Relaxed structures: Pt4Pd5Zn4

Films of Pt4Pd5Zn4 with (110) faces were cut to different thicknesses. Each has the bulk's composition, and bare surfaces. Indices refer to the conventional cell of the ordered crystal (I4/m). The in-plane lattice was held at the bulk's, and all atoms relaxed.

Pt4Pd5Zn4 (I4/m), relaxed in PBEsol:
{"group": "I4/m", "cell": {"a": 9.652, "c": 3.968}, "sites": [["Pd", "2a", 0, 0, 0], ["Pd", "8h", 0.063, 0.8096, 0.5], ["Pt", "8h", 0.0908, 0.6132, 0], ["Zn", "8h", 0.1373, 0.2295, 0]]}

The (110) surface of Pt4Pd5Zn4 (I4/m), 6.8 Å film, relaxed in r2SCAN:
13
Lattice="4.0215 0 0 -2.0108 6.8396 0 0 0 19.5187" pbc="T T F"
Pt 2.011 2.113 6.798
Zn 0 6.294 7.268
Pt 0 3.651 7.733
Pd 0 0.943 8.102
Pd 2.011 5.152 8.632
Zn 2.011 2.55 9.263
Pd 2.011 0 9.759
Zn 0 4.29 10.256
Pd 0 1.687 10.886
Pd 2.011 5.897 11.417
Pt 2.011 3.189 11.786
Zn 2.011 0.546 12.25
Pt 0 4.726 12.721

The (110) surface of Pt4Pd5Zn4 (I4/m), 6.8 Å film, relaxed in PBEsol:
13
Lattice="3.9681 0 0 -1.9841 6.8245 0 0 0 19.5187" pbc="T T F"
Pt 1.984 2.095 6.794
Zn 0 6.278 7.265
Pt 0 3.632 7.733
Pd 0 0.954 8.135
Pd 1.984 5.148 8.63
Zn 1.984 2.547 9.265
Pd 1.984 0 9.759
Zn 0 4.278 10.254
Pd 0 1.676 10.888
Pd 1.984 5.871 11.384
Pt 1.984 3.192 11.785
Zn 1.984 0.546 12.254
Pt 0 4.729 12.724

The (110) surface of Pt4Pd5Zn4 (I4/m), 13.7 Å film, relaxed in r2SCAN:
26
Lattice="4.0215 0 0 -2.0108 6.8396 0 0 0 26.3463" pbc="T T F"
Pt 2.011 2.155 6.784
Zn 0 6.267 7.266
Pt 0 3.665 7.767
Pd 0 0.908 8
Pd 2.011 5.159 8.705
Zn 2.011 2.58 9.238
Pd 2.011 0.008 9.746
Zn 0 4.348 10.368
Pd 0 1.73 10.657
Pd 2.011 5.944 11.437
Pt 2.011 3.251 11.796
Zn 2.011 0.616 12.282
Pt 0 4.834 12.982
Pt 0 2.005 13.365
Zn 2.011 6.224 14.064
Pt 2.011 3.589 14.55
Pd 2.011 0.895 14.909
Pd 0 5.109 15.69
Zn 0 2.491 15.979
Pd 2.011 6.832 16.6
Zn 2.011 4.26 17.108
Pd 2.011 1.68 17.641
Pd 0 5.932 18.347
Pt 0 3.175 18.579
Zn 0 0.573 19.08
Pt 2.011 4.684 19.562

The (110) surface of Pt4Pd5Zn4 (I4/m), 13.7 Å film, relaxed in PBEsol:
26
Lattice="3.9681 0 0 -1.9841 6.8245 0 0 0 26.3463" pbc="T T F"
Pt 1.984 2.125 6.782
Zn 0 6.253 7.273
Pt 0 3.639 7.765
Pd 0 0.92 8.058
Pd 1.984 5.148 8.703
Zn 1.984 2.565 9.246
Pd 0 6.823 9.758
Zn 0 4.32 10.35
Pd 0 1.702 10.695
Pd 1.984 5.904 11.422
Pt 1.984 3.232 11.811
Zn 1.984 0.597 12.295
Pt 0 4.807 12.967
Pt 0 2.017 13.379
Zn 1.984 6.227 14.051
Pt 1.984 3.593 14.535
Pd 1.984 0.921 14.924
Pd 0 5.122 15.651
Zn 0 2.505 15.996
Pd 0 0.002 16.588
Zn 1.984 4.26 17.1
Pd 1.984 1.677 17.644
Pd 0 5.904 18.288
Pt 0 3.185 18.582
Zn 0 0.572 19.074
Pt 1.984 4.7 19.564

The (110) surface of Pt4Pd5Zn4 (I4/m), 20.5 Å film, relaxed in r2SCAN:
39
Lattice="4.0215 0 0 -2.0108 6.8396 0 0 0 33.1738" pbc="T T F"
Pt 2.011 2.176 6.788
Zn 0 6.274 7.252
Pt 0 3.68 7.772
Pd 0 0.916 7.978
Pd 2.011 5.177 8.707
Zn 2.011 2.604 9.243
Pd 2.011 0.02 9.725
Zn 0 4.371 10.386
Pd 0 1.747 10.63
Pd 2.011 5.961 11.436
Pt 2.011 3.274 11.806
Zn 2.011 0.627 12.238
Pt 0 4.848 13.022
Pt 0 2.01 13.331
Zn 2.011 6.188 14.065
Pt 2.011 3.557 14.58
Pd 2.011 0.825 14.828
Pd 0 5.073 15.754
Zn 0 2.49 15.933
Pd 0 0 16.587
Zn 2.011 4.35 17.241
Pd 2.011 1.767 17.42
Pd 0 6.015 18.346
Pt 0 3.282 18.594
Zn 0 0.651 19.109
Pt 2.011 4.83 19.843
Pt 2.011 1.992 20.152
Zn 0 6.213 20.936
Pt 0 3.566 21.368
Pd 0 0.879 21.738
Pd 2.011 5.092 22.544
Zn 2.011 2.469 22.788
Pd 0 6.82 23.449
Zn 0 4.235 23.931
Pd 0 1.663 24.467
Pd 2.011 5.924 25.196
Pt 2.011 3.16 25.402
Zn 2.011 0.565 25.921
Pt 0 4.664 26.386

The (110) surface of Pt4Pd5Zn4 (I4/m), 20.5 Å film, relaxed in PBEsol:
39
Lattice="3.9681 0 0 -1.9841 6.8245 0 0 0 33.1738" pbc="T T F"
Pt 1.984 2.184 6.786
Zn 0 6.304 7.262
Pt 0 3.695 7.769
Pd 0 0.971 8.044
Pd 1.984 5.203 8.7
Zn 1.984 2.622 9.251
Pd 1.984 0.045 9.745
Zn 0 4.371 10.364
Pd 0 1.747 10.679
Pd 1.984 5.942 11.423
Pt 1.984 3.276 11.818
Zn 1.984 0.632 12.264
Pt 0 4.845 13.003
Pt 0 2.046 13.356
Zn 1.984 6.224 14.055
Pt 1.984 3.591 14.562
Pd 1.984 0.886 14.864
Pd 0 5.106 15.708
Zn 0 2.51 15.966
Pd 0 0 16.587
Zn 1.984 4.315 17.208
Pd 1.984 1.719 17.466
Pd 0 5.938 18.31
Pt 0 3.234 18.612
Zn 0 0.601 19.119
Pt 1.984 4.779 19.818
Pt 1.984 1.98 20.171
Zn 0 6.193 20.91
Pt 0 3.549 21.356
Pd 0 0.882 21.751
Pd 1.984 5.078 22.495
Zn 1.984 2.454 22.81
Pd 0 6.78 23.429
Zn 0 4.203 23.923
Pd 0 1.621 24.474
Pd 1.984 5.854 25.13
Pt 1.984 3.13 25.405
Zn 1.984 0.52 25.911
Pt 0 4.64 26.388
